Relaxed structures: AlIn

A uniaxial stress strained AlIn along [001]. Positive strain is tensile. The atoms and the rest of the lattice relaxed, so that the only stress is the imposed one.

AlIn (P4/mmm), +1.5% uniaxial strain along [001], relaxed in PBE (VASP):
{"group": "P4/mmm", "cell": {"a": 3.197, "c": 4.359}, "sites": [["Al", "1d", 0.5, 0.5, 0.5], ["In", "1a", 0, 0, 0]]}

AlIn (P4/mmm), +3% uniaxial strain along [001], relaxed in PBE (VASP):
{"group": "P4/mmm", "cell": {"a": 3.175, "c": 4.424}, "sites": [["Al", "1d", 0.5, 0.5, 0.5], ["In", "1a", 0, 0, 0]]}

AlIn (P4/mmm), +4.5% uniaxial strain along [001], relaxed in PBE (VASP):
{"group": "P4/mmm", "cell": {"a": 3.159, "c": 4.488}, "sites": [["Al", "1d", 0.5, 0.5, 0.5], ["In", "1a", 0, 0, 0]]}

AlIn (P4/mmm), +4.5% uniaxial strain along [001], other dimensions held, relaxed in PBE (VASP):
{"group": "P4/mmm", "cell": {"a": 3.217, "c": 4.488}, "sites": [["Al", "1d", 0.5, 0.5, 0.5], ["In", "1a", 0, 0, 0]]}
